Relaxed structures: HfZrN2

The Zr and Hf atoms of HfZrN2 were arranged in different patterns on the sites that they share. All patterns used one cell of 16 atoms with 8 of these sites, and the atoms and the lattice relaxed.

HfZrN2 (P-3m1), P-3m1 order with 12% unlike pairs, relaxed in PBE (VASP):
{"group": "P-3m1", "cell": {"a": 3.171, "c": 21.882}, "sites": [["Hf", "2d", "1/3", "2/3", 0.3137], ["Hf", "2d", "1/3", "2/3", 0.5621], ["N", "1a", 0, 0, 0], ["N", "1b", 0, 0, 0.5], ["N", "2c", 0, 0, 0.1262], ["N", "2c", 0, 0, 0.2529], ["N", "2c", 0, 0, 0.3763], ["Zr", "2d", "1/3", "2/3", 0.0629], ["Zr", "2d", "1/3", "2/3", 0.8112]]}
